Relaxed structures: BaCaZn

The outermost plane of Ca on both faces of a (100) film of BaCaZn was replaced by Mg, Sr or Cd. The film has 21 atoms in its cell. They relaxed, at the in-plane lattice that an earlier step gave it.

A (100) film of BaCaZn, about 14 Å thick (on the ordered crystal's own axes), relaxed in PBEsol:
21
Lattice="13.696 0 0 0 3.8583 0 0 0 24.5749" pbc="T T F"
Ba 7.219 1.929 6.461
Ca 3.371 1.929 6.585
Zn 10.848 1.929 6.778
Ba 13.48 0 8.136
Zn 5.016 0 8.258
Ca 9.893 0 8.824
Ca 3.157 1.929 10.191
Ba 6.751 1.929 10.395
Zn 11.812 1.929 10.361
Ba 0.138 0 12.287
Zn 4.477 0 12.287
Ca 10.202 0 12.287
Ba 6.751 1.929 14.18
Zn 11.812 1.929 14.214
Ca 3.157 1.929 14.384
Ca 9.893 0 15.751
Zn 5.016 0 16.317
Ba 13.48 0 16.439
Zn 10.848 1.929 17.797
Ca 3.371 1.929 17.99
Ba 7.219 1.929 18.114

A (100) film of BaCaZn, about 14 Å thick (on the ordered crystal's own axes), relaxed in r2SCAN:
21
Lattice="13.696 0 0 0 3.8583 0 0 0 24.5749" pbc="T T F"
Ba 7.234 1.929 6.286
Ca 3.38 1.929 6.373
Zn 10.801 1.929 6.629
Ba 13.495 0 7.998
Zn 4.999 0 8.099
Ca 9.932 0 8.75
Ca 3.165 1.929 10.065
Ba 6.725 1.929 10.338
Zn 11.843 1.929 10.304
Ba 0.191 0 12.287
Zn 4.348 0 12.287
Ca 10.228 0 12.287
Ba 6.725 1.929 14.237
Zn 11.843 1.929 14.271
Ca 3.165 1.929 14.51
Ca 9.932 0 15.825
Zn 4.999 0 16.476
Ba 13.495 0 16.577
Zn 10.801 1.929 17.946
Ca 3.38 1.929 18.201
Ba 7.234 1.929 18.289

A (100) film of BaCaZn, about 14 Å thick (on the ordered crystal's own axes), with Mg for the outermost Ca, relaxed in PBEsol:
21
Lattice="13.696 0 0 0 3.8583 0 0 0 24.6504" pbc="T T F"
Ba 7.104 1.929 6.504
Zn 10.812 1.929 6.756
Mg 3.367 1.929 7.092
Ba 13.6 0 8.086
Zn 4.953 0 8.36
Ca 9.919 0 8.827
Ca 3.148 1.929 10.345
Zn 11.853 1.929 10.346
Ba 6.756 1.929 10.405
Ba 0.121 0 12.325
Zn 4.541 0 12.325
Ca 10.227 0 12.325
Ba 6.756 1.929 14.245
Ca 3.148 1.929 14.305
Zn 11.853 1.929 14.305
Ca 9.919 0 15.824
Zn 4.953 0 16.29
Ba 13.6 0 16.564
Mg 3.367 1.929 17.558
Zn 10.812 1.929 17.894
Ba 7.104 1.929 18.146

A (100) film of BaCaZn, about 14 Å thick (on the ordered crystal's own axes), with Mg for the outermost Ca, relaxed in r2SCAN:
21
Lattice="13.696 0 0 0 3.8583 0 0 0 24.6504" pbc="T T F"
Ba 7.098 1.929 6.348
Zn 10.744 1.929 6.584
Mg 3.369 1.929 6.96
Ba 13.626 0 7.932
Zn 4.915 0 8.223
Ca 9.976 0 8.743
Ca 3.16 1.929 10.261
Ba 6.743 1.929 10.344
Zn 11.895 1.929 10.282
Ba 0.153 0 12.325
Zn 4.454 0 12.325
Ca 10.252 0 12.325
Ba 6.743 1.929 14.306
Ca 3.16 1.929 14.39
Zn 11.895 1.929 14.368
Ca 9.976 0 15.908
Zn 4.915 0 16.427
Ba 13.626 0 16.718
Mg 3.369 1.929 17.69
Zn 10.744 1.929 18.066
Ba 7.098 1.929 18.303

A (100) film of BaCaZn, about 14 Å thick (on the ordered crystal's own axes), with Sr for the outermost Ca, relaxed in PBEsol:
21
Lattice="13.696 0 0 0 3.8583 0 0 0 24.6504" pbc="T T F"
Sr 3.308 1.929 6.415
Ba 7.255 1.929 6.489
Zn 10.868 1.929 6.826
Ba 13.452 0 8.211
Zn 5.037 0 8.285
Ca 9.889 0 8.866
Ca 3.171 1.929 10.194
Ba 6.764 1.929 10.44
Zn 11.801 1.929 10.416
Ba 0.154 0 12.325
Zn 4.471 0 12.325
Ca 10.197 0 12.325
Ba 6.764 1.929 14.21
Zn 11.801 1.929 14.234
Ca 3.171 1.929 14.457
Ca 9.889 0 15.784
Zn 5.037 0 16.365
Ba 13.452 0 16.44
Zn 10.868 1.929 17.824
Sr 3.308 1.929 18.235
Ba 7.255 1.929 18.161

A (100) film of BaCaZn, about 14 Å thick (on the ordered crystal's own axes), with Sr for the outermost Ca, relaxed in r2SCAN:
21
Lattice="13.696 0 0 0 3.8583 0 0 0 24.6504" pbc="T T F"
Sr 3.327 1.929 6.183
Ba 7.269 1.929 6.313
Zn 10.828 1.929 6.679
Zn 5.019 0 8.125
Ba 13.466 0 8.079
Ca 9.924 0 8.792
Ca 3.178 1.929 10.058
Ba 6.735 1.929 10.386
Zn 11.826 1.929 10.36
Ba 0.209 0 12.325
Zn 4.339 0 12.325
Ca 10.221 0 12.325
Ba 6.735 1.929 14.265
Zn 11.826 1.929 14.29
Ca 3.178 1.929 14.593
Ca 9.924 0 15.858
Zn 5.019 0 16.525
Ba 13.466 0 16.572
Zn 10.828 1.929 17.971
Ba 7.269 1.929 18.338
Sr 3.327 1.929 18.468

A (100) film of BaCaZn, about 14 Å thick (on the ordered crystal's own axes), with Cd for the outermost Ca, relaxed in PBEsol:
21
Lattice="13.696 0 0 0 3.8583 0 0 0 24.6504" pbc="T T F"
Ba 7.015 1.929 6.516
Zn 10.799 1.929 6.704
Cd 3.22 1.929 7.307
Ba 0.013 0 8.033
Zn 4.907 0 8.397
Ca 9.95 0 8.797
Zn 11.896 1.929 10.316
Ca 3.168 1.929 10.399
Ba 6.788 1.929 10.401
Ba 0.138 0 12.325
Zn 4.61 0 12.325
Ca 10.261 0 12.325
Ba 6.788 1.929 14.25
Ca 3.168 1.929 14.251
Zn 11.896 1.929 14.335
Ca 9.95 0 15.854
Zn 4.907 0 16.253
Ba 0.013 0 16.617
Cd 3.22 1.929 17.343
Zn 10.799 1.929 17.947
Ba 7.015 1.929 18.134

A (100) film of BaCaZn, about 14 Å thick (on the ordered crystal's own axes), with Cd for the outermost Ca, relaxed in r2SCAN:
21
Lattice="13.696 0 0 0 3.8583 0 0 0 24.6504" pbc="T T F"
Ba 7.003 1.929 6.361
Zn 10.693 1.929 6.512
Cd 3.213 1.929 7.184
Ba 0.034 0 7.859
Zn 4.884 0 8.274
Ca 10.014 0 8.705
Zn 11.94 1.929 10.246
Ca 3.188 1.929 10.325
Ba 6.791 1.929 10.345
Ba 0.169 0 12.325
Zn 4.539 0 12.325
Ca 10.294 0 12.325
Ca 3.188 1.929 14.326
Ba 6.791 1.929 14.305
Zn 11.94 1.929 14.404
Ca 10.014 0 15.945
Zn 4.884 0 16.377
Ba 0.034 0 16.792
Cd 3.213 1.929 17.466
Zn 10.693 1.929 18.138
Ba 7.003 1.929 18.289
